Relaxed structures from a DFT study of Na on Si's site in Si3N4 (P63/m)

They can include metastable forms and reference structures, such as a clean host or a free molecule. Learned potentials proposed many of the starting structures, and made any amorphous part.

A periodic cell (N48NaSi35, charge -2, net moment 1 μB), relaxed in HSE06:
84
Lattice="3.8028 -6.5866 5.8122 -7.6055 0 5.8122 -3.8028 -6.5866 -5.8122" pbc="T T T"
N -2.807 -8.718 -2.189
N -6.284 -6.411 -2.162
N -2.379 -4.55 -2.194
N -1.126 -11.027 -0.856
Si -3.587 -9.267 -0.734
N -5.18 -8.549 -0.733
N -9.027 -6.754 -0.726
N -1.465 -6.751 -0.739
Si -6.179 -5.42 -0.749
Si -1.591 -5.027 -0.748
N -4.758 -4.442 -0.706
N -1.367 -1.924 -0.729
Na -0.118 -12.47 0.71
N -7.601 -8.761 0.71
N -2.821 -8.721 0.716
N 0.029 -8.526 0.733
Si -6.004 -8.091 0.724
Si -8.958 -7.697 0.727
Si -1.437 -7.705 0.718
N -6.187 -6.368 0.726
N -2.393 -4.567 0.727
Si -3.994 -3.911 0.72
N -3.816 -2.189 0.729
Si -2.245 -1.497 0.717
Si -9.149 -4.984 2.14
Si -2.447 -11.973 2.208
Si -5.429 -11.63 2.188
N -3.853 -10.962 2.154
Si -3.586 -9.265 2.173
N -5.178 -8.543 2.178
N -9.021 -6.758 2.182
N -1.466 -6.754 2.176
Si -6.193 -5.429 2.184
Si 1.402 -5.42 2.184
Si -1.582 -5.037 2.181
N -7.525 -4.367 2.241
N -4.785 -4.422 2.175
N 0.012 -4.369 2.174
Si -7.361 -2.663 2.191
Si 0.211 -2.654 2.178
N -1.377 -1.937 2.167
N -1.104 -11.054 2.304
N -6.218 -11.164 3.639
Si -0.223 -10.527 3.566
N -7.616 -8.764 3.626
N -0.011 -8.791 3.641
N -2.785 -8.721 3.614
Si -6.022 -8.114 3.638
Si 1.566 -8.11 3.611
Si -8.988 -7.717 3.632
Si -1.367 -7.732 3.611
N -6.181 -6.378 3.637
N 1.311 -6.407 3.598
N -2.433 -4.59 3.63
Si -4.015 -3.897 3.626
N -3.812 -2.189 3.62
N -6.57 -2.146 3.647
Si -2.225 -1.512 3.635
Si -5.173 -1.117 3.64
Si -7.848 -10.506 3.692
N -3.724 -10.952 5.024
Si 1.352 -5.388 5.041
Si -5.349 -11.565 5.116
Si -3.558 -9.251 5.066
N -5.132 -8.534 5.067
N -1.431 -6.784 5.076
Si -6.218 -5.426 5.087
Si -1.618 -5.06 5.086
N -7.59 -4.37 5.106
N -4.826 -4.389 5.072
N -0.056 -4.377 5.078
Si -7.392 -2.653 5.085
N -6.025 -11.078 6.536
N -2.774 -8.748 6.537
Si -5.955 -8.133 6.535
Si -1.382 -7.721 6.534
N -6.147 -6.373 6.534
N 1.361 -6.369 6.53
N -2.456 -4.615 6.53
Si -4.024 -3.894 6.535
N -6.598 -2.108 6.538
N -5.125 -8.525 8.005
N -1.433 -6.776 7.987
N -4.814 -4.391 7.965

A periodic cell (N48NaSi35, charge -3), relaxed in HSE06:
84
Lattice="3.8028 -6.5866 5.8122 -7.6055 0 5.8122 -3.8028 -6.5866 -5.8122" pbc="T T T"
N -2.806 -8.726 -2.184
N -2.395 -4.579 -2.187
Si -4.036 -3.955 -2.151
N -6.289 -6.461 -2.139
N -1.259 -10.988 -1.042
N -8.98 -6.816 -0.754
Si -3.555 -9.307 -0.724
N -5.159 -8.58 -0.72
N -1.483 -6.757 -0.736
Si -6.185 -5.441 -0.741
Si -1.585 -5.045 -0.741
N -1.37 -1.957 -0.739
N -4.755 -4.473 -0.639
Na -0.337 -10.527 0.73
N -7.588 -8.77 0.698
N -2.785 -8.762 0.728
Si -5.992 -8.11 0.73
Si -8.967 -7.713 0.727
Si -1.367 -7.71 0.732
N -6.182 -6.388 0.736
N -2.373 -4.572 0.743
N -3.791 -2.2 0.738
Si -2.206 -1.498 0.718
N 0.047 -8.485 0.752
Si -3.974 -3.922 0.755
N -3.871 -11.002 2.149
Si -2.473 -12.035 2.231
Si -5.441 -11.665 2.182
Si -3.568 -9.303 2.178
N -5.164 -8.565 2.183
N -8.97 -6.811 2.206
N -1.503 -6.761 2.202
Si -6.2 -5.444 2.188
Si -9.162 -5.068 2.155
Si -1.565 -5.053 2.195
N -7.544 -4.396 2.244
N -4.784 -4.442 2.187
N 0.027 -4.38 2.19
Si -7.386 -2.688 2.184
Si 0.224 -2.662 2.18
N -1.369 -1.971 2.174
N -1.241 -11.026 2.501
N -6.24 -11.217 3.634
Si -7.844 -10.503 3.617
N -7.592 -8.777 3.625
N -2.802 -8.739 3.633
Si -6.003 -8.121 3.649
Si 1.561 -8.143 3.599
Si -1.383 -7.753 3.617
N -6.163 -6.385 3.646
N 1.305 -6.444 3.575
N -2.421 -4.601 3.638
Si -4 -3.915 3.618
N -6.57 -2.176 3.635
N -3.796 -2.22 3.597
Si -2.207 -1.554 3.645
Si -5.162 -1.164 3.624
N -0.021 -8.812 3.677
Si -8.976 -7.745 3.654
N -3.741 -10.984 5.018
Si 1.337 -5.446 5.024
N -4.82 -4.366 5.046
Si -5.358 -11.659 5.099
Si -3.585 -9.276 5.076
N -5.143 -8.539 5.089
N -1.437 -6.811 5.086
Si -6.195 -5.414 5.088
Si -1.62 -5.087 5.092
N -7.587 -4.38 5.102
N -0.064 -4.417 5.094
Si -7.389 -2.661 5.084
N -6.014 -11.271 6.533
N -2.767 -8.789 6.538
Si -6.007 -8.053 6.54
Si -1.377 -7.759 6.533
N 1.387 -6.375 6.532
N -6.031 -6.297 6.532
N -2.466 -4.648 6.527
Si -4.015 -3.893 6.501
N -6.581 -2.148 6.536
N -4.801 -4.365 7.925
N -5.137 -8.539 7.991
N -1.429 -6.809 7.98
Si -6.173 -5.409 7.999

A periodic cell (N48NaSi35, charge -2, net moment 1 μB), relaxed in HSE06:
84
Lattice="3.8028 -6.5866 5.8122 -7.6055 0 5.8122 -3.8028 -6.5866 -5.8122" pbc="T T T"
N -2.813 -8.717 -2.183
N -2.402 -4.599 -2.189
Si -4.04 -3.964 -2.16
N -6.277 -6.46 -2.141
N -1.29 -10.956 -1.042
N -8.974 -6.82 -0.752
Si -3.568 -9.313 -0.731
N -5.165 -8.585 -0.719
N -1.447 -6.764 -0.73
Si -6.18 -5.442 -0.742
Si -1.583 -5.037 -0.74
N -1.376 -1.963 -0.74
N -4.756 -4.462 -0.647
Na -0.332 -10.629 0.73
N -7.588 -8.773 0.719
N -2.796 -8.762 0.73
N 0.042 -8.525 0.736
Si -5.993 -8.109 0.73
Si -8.966 -7.717 0.727
Si -1.443 -7.684 0.73
N -6.176 -6.387 0.735
N -2.377 -4.588 0.741
N -3.789 -2.2 0.714
Si -2.206 -1.494 0.72
Si -3.974 -3.921 0.751
N -3.882 -11.006 2.149
Si -2.484 -12.036 2.234
Si -5.451 -11.672 2.183
Si -3.578 -9.314 2.187
N -5.172 -8.569 2.188
N -8.959 -6.818 2.209
N -1.457 -6.769 2.194
Si -6.192 -5.442 2.185
Si 1.43 -5.396 2.197
Si -9.148 -5.075 2.157
Si -1.561 -5.045 2.193
N -4.785 -4.434 2.182
N 0.027 -4.374 2.192
Si -7.374 -2.693 2.186
Si 0.219 -2.654 2.178
N -1.376 -1.976 2.172
N -7.539 -4.395 2.251
N -1.278 -10.988 2.501
N -6.245 -11.224 3.642
Si -7.844 -10.513 3.626
N -0.012 -8.809 3.587
N -2.811 -8.725 3.633
Si -5.995 -8.109 3.645
Si 1.574 -8.129 3.608
Si -1.387 -7.756 3.621
Si -8.984 -7.75 3.65
N -6.16 -6.382 3.646
N 1.316 -6.437 3.579
N -2.428 -4.624 3.634
Si -4.001 -3.919 3.617
N -6.576 -2.168 3.635
N -3.795 -2.224 3.6
Si -2.208 -1.554 3.645
Si -5.16 -1.166 3.625
N -7.588 -8.775 3.71
N -3.735 -10.982 5.012
Si 1.328 -5.443 5.029
Si -5.347 -11.665 5.099
Si -3.575 -9.281 5.079
N -5.145 -8.54 5.092
N -1.424 -6.817 5.082
Si -6.197 -5.403 5.081
Si -1.626 -5.093 5.093
N -7.589 -4.378 5.103
N -4.821 -4.367 5.051
N -0.072 -4.418 5.095
Si -7.389 -2.657 5.085
N -5.99 -11.26 6.536
N -2.772 -8.783 6.539
Si -5.931 -8.024 6.54
Si -1.375 -7.759 6.534
N 1.398 -6.371 6.533
N -6.065 -6.301 6.534
N -2.474 -4.661 6.527
Si -4.013 -3.894 6.505
N -6.584 -2.144 6.536
N -4.801 -4.362 7.93
N -5.142 -8.541 7.99
N -1.424 -6.813 7.98

A periodic cell (N48NaSi35, charge +3), relaxed in DD-RSH-CAM:
84
Lattice="3.8028 -6.5866 5.8122 -7.6055 0 5.8122 -3.8028 -6.5866 -5.8122" pbc="T T T"
Na -3.791 -6.426 -5.069
N -2.412 -4.54 -2.264
N -2.786 -8.751 -2.165
N -6.138 -6.336 -2.235
N -4.777 -4.353 -0.852
Si -3.657 -9.238 -0.758
N -1.509 -6.699 -0.752
Si -6.165 -5.395 -0.774
Si -1.599 -4.948 -0.793
N -5.2 -8.512 -0.744
N -8.957 -6.79 -0.731
N -1.365 -1.922 -0.741
N -1.112 -10.943 -0.44
N -0.686 -10.479 0.724
N -2.895 -8.68 0.724
Si -6.005 -8.055 0.727
Si -8.915 -7.714 0.733
Si -1.97 -7.312 0.715
N -6.133 -6.332 0.696
N -2.431 -4.595 0.697
Si -4.028 -3.897 0.664
N -3.832 -2.191 0.659
Si -2.257 -1.568 0.707
N -7.57 -8.756 0.77
N -1.114 -10.938 1.886
Si -2.557 -12.034 2.136
Si -9.128 -5.039 2.117
N -1.359 -1.938 2.146
Si -5.456 -11.646 2.211
N -3.862 -10.944 2.164
Si -3.658 -9.241 2.207
N -5.212 -8.512 2.212
N -8.975 -6.795 2.211
N -1.492 -6.696 2.177
Si -6.177 -5.4 2.165
Si 1.416 -5.324 2.236
Si -1.591 -4.944 2.189
N -7.54 -4.369 2.209
N -4.792 -4.373 2.15
N 0.014 -4.343 2.176
Si -7.304 -2.692 2.205
Si 0.231 -2.635 2.173
N 0.024 -8.701 3.44
Si -0.169 -10.412 3.479
N -2.742 -8.767 3.591
Si 1.618 -8.037 3.61
Si -1.385 -7.706 3.596
N -6.18 -6.323 3.646
N -2.427 -4.551 3.638
Si -4.01 -3.851 3.624
N -6.54 -2.156 3.647
N -3.779 -2.152 3.59
Si -2.205 -1.484 3.605
Si -5.152 -1.126 3.633
N -6.241 -11.2 3.7
Si -6.015 -8.032 3.67
Si -8.995 -7.726 3.653
N 1.436 -6.307 3.662
Si -7.769 -10.428 3.783
N -7.594 -8.725 3.852
N -3.736 -10.96 5.03
Si -5.327 -11.638 5.14
Si -3.509 -9.283 5.056
N -5.064 -8.463 5.068
N -1.397 -6.768 5.055
Si 1.252 -5.44 5.134
Si -6.207 -5.336 5.062
Si -1.645 -5.046 5.094
N -0.05 -4.356 5.109
N -7.605 -4.34 5.095
N -4.815 -4.33 5.102
Si -7.368 -2.634 5.079
N -6.104 -11.267 6.534
N -2.794 -8.706 6.531
Si -5.382 -7.773 6.542
Si -1.378 -7.702 6.524
N 1.352 -6.421 6.534
N -6.582 -2.093 6.538
N -6.102 -6.277 6.562
N -2.467 -4.633 6.56
Si -4.007 -3.866 6.587
N -5.056 -8.449 8.017
N -1.391 -6.768 7.986
N -4.801 -4.311 8.106

A periodic cell (N48NaSi35, charge +2, net moment 1 μB), relaxed in DD-RSH-CAM:
84
Lattice="3.8028 -6.5866 5.8122 -7.6055 0 5.8122 -3.8028 -6.5866 -5.8122" pbc="T T T"
Na -3.844 -6.654 -5.077
N -2.775 -8.721 -2.177
Si -6.004 -8.038 -2.176
N -6.188 -6.297 -2.207
N -2.425 -4.573 -2.17
N -4.832 -4.353 -0.81
Si -3.553 -9.177 -0.699
N -5.145 -8.471 -0.722
N -9.071 -6.745 -0.712
N -1.386 -6.739 -0.725
Si -6.245 -5.353 -0.746
Si -1.586 -5.027 -0.709
N -1.388 -1.904 -0.721
N -0.865 -11.089 -0.503
N -0.199 -10.923 0.727
N -2.664 -8.722 0.738
Si -5.986 -8.024 0.727
Si -8.936 -7.725 0.726
Si -1.195 -7.699 0.734
N -6.218 -6.301 0.709
N -2.436 -4.553 0.723
Si -4.041 -3.888 0.693
N -3.867 -2.173 0.698
Si -2.291 -1.556 0.725
N -7.568 -8.73 0.753
N -0.869 -11.096 1.955
Si -2.461 -11.994 2.134
N -7.659 -4.32 2.137
Si -5.37 -11.594 2.167
N -3.771 -10.901 2.173
Si -3.564 -9.169 2.171
N -5.161 -8.475 2.182
N -9.066 -6.744 2.165
N -1.384 -6.737 2.185
Si -6.245 -5.353 2.168
Si 1.402 -5.344 2.205
Si -9.215 -5.016 2.213
Si -1.597 -5.02 2.179
N -4.838 -4.346 2.168
N -0.003 -4.342 2.189
Si 0.213 -2.651 2.192
N -1.363 -1.89 2.163
N -0.024 -8.729 3.544
N -6.209 -11.147 3.627
Si -0.168 -10.441 3.563
Si -6.015 -8.018 3.64
Si 1.574 -8.036 3.621
Si -8.999 -7.684 3.647
Si -1.408 -7.678 3.632
N -6.212 -6.298 3.626
N -2.421 -4.548 3.631
Si -4.01 -3.845 3.629
N -6.631 -2.107 3.611
N -3.801 -2.12 3.634
Si -5.206 -1.107 3.618
Si -7.755 -10.428 3.704
N -7.612 -8.719 3.716
N -2.808 -8.702 3.654
N 1.443 -6.299 3.665
Si -5.409 -11.604 5.059
N -3.851 -10.909 5.115
Si -3.66 -9.175 5.098
N -5.268 -8.502 5.117
N -1.394 -6.73 5.083
Si 1.342 -5.404 5.132
Si -6.207 -5.347 5.087
Si -1.582 -5 5.079
N -7.612 -4.338 5.079
N -4.812 -4.319 5.1
N 0.029 -4.316 5.107
Si -7.406 -2.645 5.068
N -6.414 -11.191 6.541
N -2.838 -8.68 6.535
Si -6.18 -7.989 6.539
Si -1.425 -7.684 6.532
N 1.379 -6.392 6.539
N -2.407 -4.558 6.542
N -6.588 -2.121 6.534
N -6.146 -6.254 6.555
Si -3.991 -3.862 6.57
Si -3.662 -9.176 7.969
N -5.274 -8.509 7.963
N -1.401 -6.732 7.988
N -4.801 -4.323 8.072

A periodic cell (N48NaSi35, charge +1), relaxed in DD-RSH-CAM:
84
Lattice="3.8028 -6.5866 5.8122 -7.6055 0 5.8122 -3.8028 -6.5866 -5.8122" pbc="T T T"
Na -3.853 -6.556 -5.078
N -2.777 -8.714 -2.179
Si -6.006 -8.038 -2.172
N -6.2 -6.307 -2.198
N -2.424 -4.569 -2.177
N -4.83 -4.363 -0.803
Si -3.545 -9.186 -0.699
N -5.144 -8.48 -0.719
N -9.047 -6.753 -0.72
N -1.384 -6.735 -0.729
Si -6.248 -5.357 -0.744
Si -1.588 -5.022 -0.721
N -1.398 -1.904 -0.726
N -0.868 -11.136 -0.547
N -0.206 -10.681 0.729
N -2.655 -8.721 0.736
Si -5.987 -8.031 0.73
Si -8.935 -7.718 0.726
Si -1.176 -7.694 0.732
N -6.216 -6.307 0.714
N -2.434 -4.554 0.72
Si -4.04 -3.892 0.69
N -3.865 -2.176 0.7
Si -2.291 -1.542 0.724
N -7.57 -8.736 0.751
N -0.874 -11.143 1.999
Si -2.432 -11.987 2.14
N -7.653 -4.326 2.149
Si -5.368 -11.597 2.179
N -3.77 -10.908 2.173
Si -3.557 -9.18 2.168
N -5.159 -8.483 2.182
N -9.041 -6.751 2.171
N -1.389 -6.733 2.187
Si -6.247 -5.357 2.172
Si 1.402 -5.344 2.202
Si -9.23 -5.014 2.185
Si -1.593 -5.018 2.176
N -4.833 -4.355 2.169
N -0.001 -4.333 2.186
Si 0.21 -2.638 2.189
N -1.37 -1.891 2.166
Si -0.19 -10.465 3.539
N -0.035 -8.74 3.54
N -6.208 -11.149 3.631
Si -6.021 -8.031 3.641
Si 1.558 -8.042 3.616
Si -8.99 -7.686 3.645
Si -1.411 -7.682 3.631
N -6.207 -6.305 3.63
N -2.416 -4.551 3.632
Si -4.005 -3.851 3.628
N -6.633 -2.105 3.611
N -3.799 -2.13 3.629
Si -5.201 -1.11 3.621
Si -7.774 -10.451 3.73
N -7.613 -8.732 3.724
N -2.815 -8.7 3.656
N 1.424 -6.307 3.653
Si -5.423 -11.603 5.085
N -3.847 -10.913 5.11
Si -3.662 -9.183 5.101
N -5.269 -8.503 5.119
N -1.404 -6.736 5.084
Si 1.376 -5.399 5.127
Si -6.207 -5.345 5.087
Si -1.574 -5.005 5.083
N -7.61 -4.331 5.078
N -4.809 -4.322 5.097
N 0.032 -4.324 5.104
Si -7.413 -2.633 5.068
N -6.38 -11.244 6.54
N -2.84 -8.683 6.538
Si -6.196 -7.988 6.538
Si -1.425 -7.688 6.534
N 1.363 -6.391 6.539
N -2.406 -4.565 6.545
N -6.6 -2.099 6.532
N -6.137 -6.248 6.551
Si -3.99 -3.867 6.574
Si -3.668 -9.183 7.971
N -5.28 -8.511 7.96
N -1.406 -6.739 7.989
N -4.799 -4.329 8.068

A periodic cell (N48NaSi35, net moment 3 μB), relaxed in DD-RSH-CAM:
84
Lattice="3.8028 -6.5866 5.8122 -7.6055 0 5.8122 -3.8028 -6.5866 -5.8122" pbc="T T T"
N -2.816 -8.732 -2.183
N -6.23 -6.369 -2.179
N -2.377 -4.573 -2.165
N -1.039 -11.107 -0.811
Si -3.605 -9.258 -0.728
N -5.189 -8.53 -0.732
N -9.045 -6.77 -0.739
N -1.45 -6.762 -0.73
Si -6.179 -5.4 -0.735
Si -1.573 -5.042 -0.709
N -4.767 -4.411 -0.708
N -1.385 -1.919 -0.74
Na -0.064 -12.703 0.651
N -7.603 -8.752 0.727
N -2.826 -8.723 0.723
Si -6.014 -8.074 0.722
Si -8.962 -7.718 0.724
Si -1.429 -7.709 0.723
N -6.196 -6.347 0.721
N -2.399 -4.572 0.736
Si -3.993 -3.905 0.737
N -3.827 -2.189 0.709
Si -2.258 -1.511 0.71
N 0.004 -8.648 0.814
Si -2.525 -12.023 2.165
Si -5.427 -11.627 2.157
N -3.84 -10.942 2.155
Si -3.621 -9.227 2.169
N -5.203 -8.524 2.182
N -9.048 -6.777 2.189
N -1.446 -6.764 2.177
Si -6.185 -5.411 2.182
Si 1.407 -5.389 2.173
Si -9.118 -5.043 2.227
Si -1.575 -5.04 2.185
N -7.552 -4.359 2.204
N -4.793 -4.396 2.183
N 0.008 -4.357 2.167
Si 0.201 -2.651 2.176
Si -7.396 -2.638 2.173
N -1.382 -1.923 2.16
N -1.012 -11.23 2.35
N -6.205 -11.164 3.616
Si -0.169 -10.492 3.643
N -0.015 -8.782 3.575
N -2.795 -8.742 3.615
Si -6.039 -8.084 3.641
Si 1.572 -8.073 3.602
Si -1.392 -7.725 3.612
N -6.194 -6.351 3.634
N 1.311 -6.382 3.586
N -2.422 -4.583 3.626
Si -4.001 -3.882 3.631
N -3.808 -2.166 3.616
N -6.596 -2.143 3.628
Si -2.217 -1.502 3.629
Si -5.192 -1.135 3.615
Si -7.838 -10.512 3.705
N -7.625 -8.759 3.702
Si -9.01 -7.737 3.651
Si -5.322 -11.619 5.022
N -3.749 -10.943 5.048
Si 1.373 -5.388 5.034
Si -3.594 -9.223 5.072
N -5.178 -8.523 5.078
N -1.429 -6.784 5.069
Si -6.2 -5.39 5.084
Si -1.601 -5.055 5.076
N -7.593 -4.359 5.092
N -4.817 -4.352 5.074
N -0.032 -4.373 5.078
Si -7.407 -2.647 5.074
N -5.929 -11.081 6.535
N -2.793 -8.739 6.53
Si -5.99 -8.047 6.533
Si -1.395 -7.722 6.521
N 1.352 -6.377 6.519
N -6.123 -6.314 6.527
N -2.444 -4.604 6.517
Si -4.014 -3.888 6.543
N -6.617 -2.091 6.529
N -5.164 -8.513 7.987
N -1.414 -6.771 7.976
N -4.808 -4.36 7.986

A periodic cell (N48NaSi35, charge -1, net moment 2 μB), relaxed in DD-RSH-CAM:
84
Lattice="3.8028 -6.5866 5.8122 -7.6055 0 5.8122 -3.8028 -6.5866 -5.8122" pbc="T T T"
N -2.813 -8.724 -2.187
N -6.234 -6.379 -2.183
N -2.364 -4.564 -2.187
N -1.128 -11.047 -0.844
Si -3.6 -9.264 -0.735
N -5.185 -8.533 -0.738
N -9.003 -6.773 -0.738
N -1.459 -6.758 -0.739
Si -6.183 -5.396 -0.742
Si -1.573 -5.037 -0.736
N -4.754 -4.424 -0.709
N -1.375 -1.914 -0.735
Na -0.105 -12.583 0.646
N -7.595 -8.755 0.725
N -2.823 -8.729 0.718
Si -6.011 -8.072 0.718
Si -8.956 -7.702 0.727
Si -1.431 -7.709 0.708
N -6.182 -6.348 0.72
N -2.387 -4.573 0.731
Si -3.984 -3.912 0.731
N -3.82 -2.193 0.714
Si -2.252 -1.508 0.712
N 0.003 -8.621 0.826
N -3.857 -10.945 2.145
Si -9.139 -5.011 2.132
Si -2.541 -12.021 2.171
Si -5.441 -11.63 2.189
Si -3.62 -9.233 2.167
N -5.201 -8.525 2.18
N -9.004 -6.776 2.192
N -1.437 -6.77 2.17
Si -6.193 -5.406 2.183
Si 1.419 -5.394 2.175
Si -1.568 -5.043 2.18
N -7.533 -4.355 2.233
N -4.782 -4.405 2.176
N 0.017 -4.363 2.172
Si -7.383 -2.651 2.181
Si 0.21 -2.651 2.174
N -1.378 -1.933 2.158
N -1.068 -11.199 2.384
N -6.216 -11.175 3.646
Si -0.156 -10.501 3.637
N -0.013 -8.785 3.599
N -2.797 -8.732 3.608
Si -6.033 -8.086 3.644
Si 1.576 -8.087 3.603
Si -8.998 -7.726 3.636
Si -1.387 -7.731 3.612
N -6.178 -6.355 3.635
N 1.311 -6.393 3.585
N -2.425 -4.597 3.623
Si -4.001 -3.887 3.625
N -3.801 -2.176 3.609
N -6.584 -2.137 3.636
Si -2.214 -1.507 3.625
Si -5.178 -1.128 3.631
Si -7.842 -10.509 3.712
N -7.616 -8.76 3.704
N -3.729 -10.941 5.017
Si 1.338 -5.385 5.025
Si -5.342 -11.592 5.118
Si -3.585 -9.238 5.069
N -5.167 -8.527 5.077
N -1.431 -6.79 5.074
Si -6.197 -5.397 5.084
Si -1.621 -5.064 5.083
N -7.586 -4.362 5.104
N -4.814 -4.357 5.069
N -0.063 -4.375 5.079
Si -7.396 -2.647 5.078
N -6.035 -11.161 6.535
N -2.788 -8.74 6.531
Si -5.983 -8.072 6.533
Si -1.391 -7.728 6.529
N 1.341 -6.373 6.517
N -6.113 -6.324 6.53
N -2.454 -4.621 6.532
Si -4.014 -3.885 6.539
N -6.606 -2.097 6.533
N -5.148 -8.508 7.992
N -1.403 -6.772 7.982
N -4.801 -4.363 7.98

A periodic cell (N48NaSi35, charge -2, net moment 1 μB), relaxed in DD-RSH-CAM:
84
Lattice="3.8028 -6.5866 5.8122 -7.6055 0 5.8122 -3.8028 -6.5866 -5.8122" pbc="T T T"
N -2.811 -8.725 -2.186
N -6.286 -6.411 -2.155
N -2.375 -4.554 -2.196
N -1.135 -11.032 -0.884
Si -3.594 -9.271 -0.733
N -5.184 -8.549 -0.732
N -9.021 -6.77 -0.732
N -1.473 -6.752 -0.741
Si -6.175 -5.416 -0.746
Si -1.591 -5.029 -0.749
N -4.756 -4.437 -0.702
N -1.374 -1.927 -0.73
Na -0.138 -12.426 0.711
N -7.603 -8.763 0.711
N -2.819 -8.729 0.718
N 0.038 -8.472 0.732
Si -6.009 -8.087 0.724
Si -8.964 -7.703 0.727
Si -1.453 -7.69 0.719
N -6.185 -6.364 0.729
N -2.39 -4.568 0.729
Si -3.989 -3.911 0.72
N -3.813 -2.19 0.729
Si -2.245 -1.493 0.718
Si -9.142 -4.998 2.139
Si -2.447 -11.977 2.214
Si -5.425 -11.637 2.19
N -3.853 -10.966 2.155
Si -3.593 -9.269 2.174
N -5.183 -8.541 2.176
N -9.014 -6.769 2.186
N -1.477 -6.757 2.183
Si -6.187 -5.422 2.184
Si 1.407 -5.41 2.181
Si -1.581 -5.04 2.182
N -7.523 -4.368 2.242
N -4.779 -4.417 2.176
N 0.011 -4.367 2.176
Si -7.369 -2.664 2.187
Si 0.205 -2.652 2.18
N -1.382 -1.94 2.17
N -1.115 -11.056 2.329
N -6.215 -11.174 3.64
Si -0.22 -10.527 3.573
N -7.613 -8.763 3.634
N -0.011 -8.789 3.635
N -2.792 -8.727 3.614
Si -6.022 -8.108 3.636
Si 1.561 -8.104 3.61
Si -8.992 -7.726 3.633
Si -1.374 -7.74 3.616
N -6.18 -6.372 3.637
N 1.304 -6.403 3.589
N -2.424 -4.591 3.632
Si -4.006 -3.899 3.625
N -6.576 -2.151 3.644
N -3.812 -2.194 3.618
Si -2.229 -1.508 3.637
Si -5.176 -1.128 3.636
Si -7.841 -10.507 3.686
N -3.721 -10.952 5.02
Si 1.353 -5.393 5.037
Si -5.338 -11.584 5.114
Si -3.565 -9.251 5.066
N -5.138 -8.53 5.069
N -1.429 -6.788 5.079
Si -6.21 -5.412 5.081
Si -1.613 -5.064 5.089
N -7.591 -4.368 5.102
N -4.817 -4.381 5.07
N -0.053 -4.382 5.079
Si -7.399 -2.65 5.084
N -6.006 -11.116 6.533
N -2.777 -8.752 6.535
Si -5.941 -8.099 6.534
Si -1.385 -7.73 6.534
N -6.139 -6.35 6.528
N 1.364 -6.367 6.531
N -2.451 -4.622 6.532
Si -4.015 -3.895 6.534
N -6.604 -2.112 6.539
N -5.132 -8.522 8.002
N -1.428 -6.783 7.985
N -4.806 -4.385 7.962

A periodic cell (N48NaSi35, charge -3), relaxed in DD-RSH-CAM:
84
Lattice="3.8028 -6.5866 5.8122 -7.6055 0 5.8122 -3.8028 -6.5866 -5.8122" pbc="T T T"
N -2.81 -8.73 -2.185
N -2.393 -4.585 -2.189
Si -4.033 -3.955 -2.151
N -6.285 -6.456 -2.137
N -1.254 -10.99 -1.044
N -8.979 -6.825 -0.754
Si -3.562 -9.304 -0.724
N -5.165 -8.577 -0.719
N -1.483 -6.762 -0.739
Si -6.182 -5.436 -0.739
Si -1.585 -5.05 -0.743
N -1.376 -1.955 -0.739
N -4.753 -4.468 -0.639
Na -0.325 -10.526 0.73
N -7.588 -8.773 0.699
N -2.788 -8.763 0.728
Si -5.996 -8.105 0.731
Si -8.97 -7.722 0.727
Si -1.37 -7.71 0.731
N -6.18 -6.383 0.737
N -2.372 -4.577 0.741
N -3.793 -2.2 0.739
Si -2.209 -1.492 0.719
N 0.046 -8.477 0.75
Si -3.97 -3.921 0.755
Si -2.468 -12.03 2.233
Si -5.435 -11.669 2.184
N -3.868 -11 2.152
Si -3.574 -9.3 2.178
N -5.169 -8.561 2.184
N -8.97 -6.82 2.205
N -1.502 -6.764 2.203
Si -6.195 -5.438 2.189
Si -9.155 -5.077 2.155
Si -1.565 -5.058 2.194
N -7.541 -4.395 2.243
N -4.779 -4.437 2.188
N 0.025 -4.38 2.189
Si -7.393 -2.686 2.183
Si 0.217 -2.662 2.179
N -1.375 -1.968 2.175
N -1.236 -11.026 2.502
N -6.235 -11.221 3.635
Si -7.84 -10.506 3.616
N -7.592 -8.779 3.625
N -2.807 -8.739 3.633
Si -6.007 -8.116 3.65
Si 1.557 -8.137 3.599
Si -1.387 -7.756 3.618
N -6.163 -6.379 3.645
N 1.307 -6.439 3.574
N -2.417 -4.604 3.639
Si -3.994 -3.915 3.62
N -6.575 -2.178 3.634
N -3.795 -2.221 3.599
Si -2.211 -1.547 3.646
Si -5.165 -1.17 3.624
N -0.021 -8.811 3.675
Si -8.98 -7.752 3.653
N -3.738 -10.982 5.02
Si 1.341 -5.442 5.022
N -4.814 -4.367 5.047
Si -5.351 -11.667 5.1
Si -3.592 -9.274 5.076
N -5.148 -8.535 5.088
N -1.436 -6.814 5.087
Si -6.193 -5.407 5.087
Si -1.615 -5.09 5.092
N -7.589 -4.38 5.099
N -0.06 -4.415 5.093
Si -7.396 -2.661 5.083
N -6.002 -11.283 6.533
N -2.774 -8.788 6.538
Si -6.011 -8.045 6.539
Si -1.381 -7.762 6.534
N 1.388 -6.37 6.532
N -6.038 -6.29 6.53
N -2.459 -4.65 6.528
Si -4.008 -3.896 6.503
N -6.587 -2.153 6.535
N -4.797 -4.367 7.924
N -5.144 -8.537 7.99
N -1.428 -6.813 7.981
Si -6.172 -5.405 7.997
